Relaxed structures: BiSbTe3

In a sheet of BiSbTe3, every Te atom was replaced by S or Se. Each began in the structure of BiSbTe3, and the atoms and the in-plane lattice relaxed within its symmetry.

A sheet of BiSbS3, relaxed in PBEsol (VASP):
5
Lattice="3.9245 0 0 -1.9622 3.3987 0 0 0 19.5971" pbc="T T F"
S 1.962 1.133 6.534
Sb 0 2.266 7.933
S 0 0 9.701
Bi 1.962 1.133 11.583
S 0 2.266 13.068

A sheet of BiSbSe3, relaxed in PBEsol (VASP):
5
Lattice="4.0536 0 0 -2.0268 3.5105 0 0 0 19.9349" pbc="T T F"
Se 2.027 1.17 6.507
Sb 0 2.34 8.03
Se 0 0 9.869
Bi 2.027 1.17 11.824
Se 0 2.34 13.426
